Computed properties of Ag8In3Au (R3m)

This crystal was derived from Cu8In3Sn (R3m) by replacing Cu by Ag, then replacing Sn by Au.

How was it computed?
The DFT code relaxed the cell in r2SCAN, with the DFT code's soft PAW datasets, plane waves to 500 eV, Gaussian smearing of 0.1 eV. A copy was also relaxed with PBEsol and the machine-learned potential PET-MAD-S 1.6.

Computing times, on virtual CPUs of a shared AMD EPYC server
Method | k-points | One run
r2SCAN | 7×7×7 | 3 min on 1 CPU
PBEsol | 7×7×7 | 1.8 min on 1 CPU
HSE06 | 7×7×7 | 1.7 min on 16 CPUs
HSEsol | 7×7×7 | 86 s on 16 CPUs
PET-MAD-S 1.6 | n/a | under 1 s on 1 CPU
One run is the wall time to compute the 12-atom cell from scratch, at fixed geometry with those k-points, plus any analysis of its bands, orbitals and charges, which differs between methods.

A machine-learned potential finds that this structure, once disturbed, distorts and gains at least 56 meV per atom. The density of states is a broadened average over interpolated bands, and can be 20% or more from the value at the Fermi level itself. A review of the runs doubts the density of states from PBEsol, r2SCAN, HSE06 and HSEsol, as the k-mesh, or the interpolation on it, may be too coarse.

Where are the atoms?
The crystal is trigonal (R3m). Its primitive cell in POSCAR format:
Ag8In3Au
1.0
0 -2.7441 -4.7529
0 -5.4881 0
-9.0869 2.7441 1.5843
Ag In Au
8 3 1
Direct
0.0005 0.0005 0.0015
0.501 0.501 0.5029
0.7511 0.2522 0.7544
0.2522 0.7511 0.7544
0.7511 0.7511 0.7544
0.25 0.7502 0.2501
0.7502 0.25 0.2501
0.25 0.25 0.2501
0.797 0.797 0.391
0.3198 0.3198 0.9595
0.1933 0.1933 0.58
0.6845 0.6845 0.0536

What does the calculation predict?
Property | Method and value
Formation energy (eV/atom) | r2SCAN gives 0.061, PBEsol gives 0.057, PET-MAD-S 1.6 gives 0.078
Volume per atom (Å³) | r2SCAN gives 19.75, PBEsol gives 19.03, PET-MAD-S 1.6 gives 19.67
Density of states within 0.4 eV of E_F (states/eV per atom) | r2SCAN gives 0.35, PBEsol gives 0.36

It has no band gap in r2SCAN. It has none in HSE06 or HSEsol either.

What is known of its stability?
At 0 K, PET-MAD-S 1.6 finds it unstable, with imaginary vibration at the zone centre (down to 47i cm⁻¹). In r2SCAN it is unstable against its elements.